Trigonal Mg6S4TeSe from first principles

Mg6S4TeSe was built from Cd3S2Se (P31m; itself made from CdS by substitution) by replacing Cd by Mg, then replacing 50% of the Se by Te in an ordered pattern.

How was it computed?
VASP relaxed the cell in PBEsol, with PBE PAW potentials (Mg, S, Se, Te), a 370 eV cutoff, Gaussian smearing of 0.02 eV. That geometry also served for the hybrid HSE06@PBE (GPAW). A copy was also relaxed with the machine-learned potential PET-MAD-S 1.6.

Computing times, on virtual CPUs of a shared server
Method | k-points | One run
PBEsol (VASP) | 5×5×4 | not given
MS2 (GPAW) | 5×5×4 | 12 min on 6 CPUs
HSE06@PBE (GPAW) | 3×3×2 | 1.7 min on 4 CPUs
PET-MAD-S 1.6 | n/a | under 1 s on 1 CPU
One run is the wall time to compute the 12-atom cell from scratch, at fixed geometry with those k-points, plus any analysis of its bands, orbitals and charges, which differs between methods.

Spin-orbit coupling is left out of the properties listed below, though the crystal holds Te. The formation energy's elemental references include the S8 molecule.

Where are the atoms?
The crystal is trigonal, P3 (No. 143), with a = 7.178 Å, c = 6.626 Å. Its sites are S 3d (0.3296, 0.3232, 0.882), 1a (0, 0, 0.378); Te 1b (1/3, 2/3, 0.375); Se 1c (2/3, 1/3, 0.376); Mg 3d (0.3227, 0.3022, 0.514), 1b (1/3, 2/3, 0.951), 1c (2/3, 1/3, 0.987), 1a (0, 0, 0.006).

What is known of its stability?
At 0 K, PBEsol finds no imaginary vibration at the zone centre.

What does the calculation predict?
Property | Method and value
Band gap (eV) | PBEsol gives 2.61, HSE06@PBE gives 3.62
Formation energy (eV/atom) | PBEsol gives −1.269, PET-MAD-S 1.6 gives −1.523
Volume per atom (Å³) | PBEsol gives 24.64, PET-MAD-S 1.6 gives 24.88
Bulk modulus (GPa) | PBEsol gives 51, PET-MAD-S 1.6 gives 51

In PBEsol the gap is direct; the valence edge is mainly Te p, Se p and S p; the conduction edge is mainly S s and Mg s.